Relaxed structures: BaAg7Zn5

In BaAg7Zn5, one Ag atom in 14 (next to 6 Ag, 2 Ba and 4 Zn) was replaced by In, Au or Pb. All runs used one cell of 26 atoms, in which the atoms and the lattice relaxed.

BaAg7Zn5 (Cm), relaxed in PBEsol:
{"group": "Cm", "cell": {"a": 10.719, "b": 9.384, "c": 5.17, "beta": 118.59}, "sites": [["Ag", "2a", 0.1457, 0.5, 0.6476], ["Ag", "2a", 0.2743, 0.5, 0.2753], ["Ag", "2a", 0.3494, 0, 0.3481], ["Ag", "4b", 0.0029, 0.3531, 0.0027], ["Ag", "4b", 0.0045, 0.2252, 0.5044], ["Ba", "2a", 0.4994, 0.5, 0.9991], ["Zn", "2a", 0.2404, 0, 0.7397], ["Zn", "4b", 0.2535, 0.2472, 0.5036], ["Zn", "4b", 0.2537, 0.2473, 0.0036]]}

BaAg7Zn5 (Cm), relaxed in r2SCAN:
{"group": "Cm", "cell": {"a": 10.87, "b": 9.501, "c": 5.212, "beta": 118.52}, "sites": [["Ag", "2a", 0.146, 0.5, 0.6472], ["Ag", "2a", 0.2726, 0.5, 0.2732], ["Ag", "2a", 0.3487, 0, 0.3485], ["Ag", "4b", 0.0031, 0.353, 0.0028], ["Ag", "4b", 0.0038, 0.2276, 0.5036], ["Ba", "2a", 0.4998, 0.5, 0.9996], ["Zn", "2a", 0.2447, 0, 0.7446], ["Zn", "4b", 0.2531, 0.2466, 0.5034], ["Zn", "4b", 0.2533, 0.2467, 0.003]]}

In substituting for Ag (next to 6 Ag, 2 Ba and 4 Zn) in BaAg7Zn5 (Cm), 1 in 14, relaxed in PBEsol:
26
Lattice="2.6177 4.7394 -4.7413 -2.6177 4.7394 4.7413 7.7171 -4.7394 4.6664" pbc="T T T"
Ag 2.665 4.739 -1.412
Ag 7.759 2.166 -0.084
Ag 5.164 3.342 -0.053
Ag 2.574 2.145 -0.048
Ag 2.512 4.739 1.372
In 2.604 0 2.088
Ag 7.764 0 2.112
Zn 6.441 2.377 2.281
Zn 1.255 2.472 2.341
Zn 3.876 2.482 2.308
Zn 1.255 7.007 2.341
Zn 3.876 6.997 2.308
Zn 5.159 4.739 2.364
Zn -0.076 4.739 2.469
Ag 5.169 0 3.291
Ag 7.719 -1.385 4.649
Ag 7.719 1.385 4.649
Ba 7.659 4.739 4.637
Ag 2.546 1.398 4.688
Ag -0.044 2.595 4.693
Ag 5.141 2.574 4.657
Ba 2.607 4.739 4.663
Ag 5.1 0 6.089
Zn 6.404 -2.352 7.015
Zn 3.823 2.362 7.022
Zn 6.404 2.352 7.015

In substituting for Ag (next to 6 Ag, 2 Ba and 4 Zn) in BaAg7Zn5 (Cm), 1 in 14, relaxed in r2SCAN:
26
Lattice="2.6403 4.7919 -4.8165 -2.6403 4.7919 4.8165 7.7786 -4.7919 4.7376" pbc="T T T"
Ag 2.685 4.792 -1.43
Ag 7.823 2.213 -0.084
Ag 5.204 3.38 -0.053
Ag 2.594 2.181 -0.045
Ag 2.531 4.792 1.398
In 2.623 0 2.146
Ag 7.83 0 2.162
Zn 6.493 2.414 2.315
Zn 3.912 2.509 2.343
Zn 3.912 7.074 2.343
Zn 1.261 2.499 2.381
Zn 5.194 4.792 2.363
Zn 1.261 7.085 2.381
Zn -0.075 4.792 2.46
Ag 5.216 0 3.339
Ag 7.782 -1.401 4.716
Ag 7.782 1.401 4.716
Ag 5.183 2.579 4.732
Ba 2.627 4.792 4.735
Ba 7.721 4.792 4.706
Ag 2.564 1.412 4.763
Ag -0.046 2.611 4.771
Ag 5.138 0 6.188
Zn 6.453 -2.368 7.127
Zn 3.853 2.378 7.132
Zn 6.453 2.368 7.127

Au substituting for Ag (next to 6 Ag, 2 Ba and 4 Zn) in BaAg7Zn5 (Cm), 1 in 14, relaxed in PBEsol:
26
Lattice="2.5927 4.6819 -4.7147 -2.5927 4.6819 4.7147 7.753 -4.6819 4.7008" pbc="T T T"
Ag 2.564 4.682 -1.368
Ag 2.585 2.135 -0.051
Ag 7.759 2.088 -0.059
Ba 0.038 0 0.014
Ba 5.132 0 0.011
Ag 5.181 3.307 -0.007
Ag 2.599 4.682 1.43
Au 2.584 0 2.123
Ag 7.761 0 2.086
Zn 1.287 2.358 2.319
Zn 3.876 2.352 2.324
Zn 6.465 2.367 2.308
Zn 1.287 7.006 2.319
Zn -0.001 4.682 2.397
Zn 5.166 4.682 2.487
Ag 5.202 0 3.341
Ag 7.743 -1.378 4.652
Ag 2.588 1.375 4.708
Ag 7.743 1.378 4.652
Ag -0.007 2.547 4.664
Ag 5.166 2.594 4.655
Ag 5.148 0 6.124
Zn 6.457 -2.308 7.015
Zn 1.283 2.33 7.039
Zn 3.872 2.315 7.023
Zn 6.457 2.308 7.015

Au substituting for Ag (next to 6 Ag, 2 Ba and 4 Zn) in BaAg7Zn5 (Cm), 1 in 14, relaxed in r2SCAN:
26
Lattice="2.6071 4.7371 -4.7822 -2.6071 4.7371 4.7822 7.8235 -4.7371 4.7831" pbc="T T T"
Ag 2.568 4.737 -1.394
Ba 0.059 0 0.008
Ba 5.154 0 0.016
Ag 7.821 2.117 -0.046
Ag 2.606 2.205 -0.041
Ag 5.23 3.346 0.016
Ag 2.637 4.737 1.468
Ag 7.824 0 2.126
Au 2.605 0 2.186
Zn 1.301 2.388 2.361
Zn 3.909 2.378 2.374
Zn 6.521 2.401 2.356
Zn 0.008 4.737 2.369
Zn 1.301 7.087 2.361
Zn 3.909 7.096 2.374
Zn 5.219 4.737 2.519
Ag 5.251 0 3.4
Ag 7.804 -1.396 4.718
Ag 7.804 1.396 4.718
Ag -0.001 2.532 4.741
Ag 5.214 2.62 4.736
Ag 2.623 1.391 4.798
Ag 5.202 0 6.229
Zn 6.524 -2.329 7.129
Zn 3.914 2.336 7.138
Zn 6.524 2.329 7.129

Pb substituting for Ag (next to 6 Ag, 2 Ba and 4 Zn) in BaAg7Zn5 (Cm), 1 in 14, relaxed in PBEsol:
26
Lattice="2.612 4.7838 -4.74 -2.612 4.7838 4.74 7.7501 -4.7838 4.6926" pbc="T T T"
Ag 2.586 4.784 -1.407
Ag 7.782 2.157 -0.076
Ag 2.581 2.263 -0.059
Ag 5.205 3.371 0.015
Ag 2.545 4.784 1.393
Pb 2.612 0 2.114
Ag 7.779 0 2.086
Zn 6.472 2.402 2.294
Zn 1.252 2.563 2.344
Zn 3.895 2.571 2.33
Zn 1.252 7.005 2.344
Zn 3.895 6.997 2.33
Zn -0.093 4.784 2.42
Zn 5.223 4.784 2.455
Ag 5.246 0 3.342
Ag 7.727 -1.396 4.638
Ag 7.727 1.396 4.638
Ag -0.031 2.521 4.681
Ag 5.17 2.627 4.664
Ba 2.586 4.784 4.687
Ag 2.593 1.413 4.755
Ag 5.125 0 6.12
Zn 6.436 -2.369 7.019
Zn 3.86 2.382 7.034
Zn 6.436 2.369 7.019
Ba 5.128 0 9.413

Pb substituting for Ag (next to 6 Ag, 2 Ba and 4 Zn) in BaAg7Zn5 (Cm), 1 in 14, relaxed in r2SCAN:
26
Lattice="2.6334 4.8444 -4.8138 -2.6334 4.8444 4.8138 7.8088 -4.8444 4.7632" pbc="T T T"
Ag 2.587 4.844 -1.424
Ag 7.844 2.191 -0.081
Ag 2.604 2.319 -0.061
Ag 5.252 3.415 0.037
Ag 2.564 4.844 1.424
Ag 7.841 0 2.117
Pb 2.632 0 2.205
Zn 6.524 2.445 2.328
Zn 1.254 2.602 2.376
Zn 3.925 2.608 2.364
Zn -0.095 4.844 2.384
Zn 1.254 7.087 2.376
Zn 3.925 7.081 2.364
Zn 5.254 4.844 2.48
Ag 5.31 0 3.402
Ag 7.784 -1.414 4.688
Ag 7.784 1.414 4.688
Ag 5.211 2.654 4.733
Ag -0.03 2.526 4.753
Ba -2.621 4.844 4.794
Ba 2.587 4.844 4.766
Ag 2.618 1.429 4.851
Ag 5.151 0 6.219
Zn 6.482 -2.386 7.124
Zn 3.891 2.399 7.142
Zn 6.482 2.386 7.124
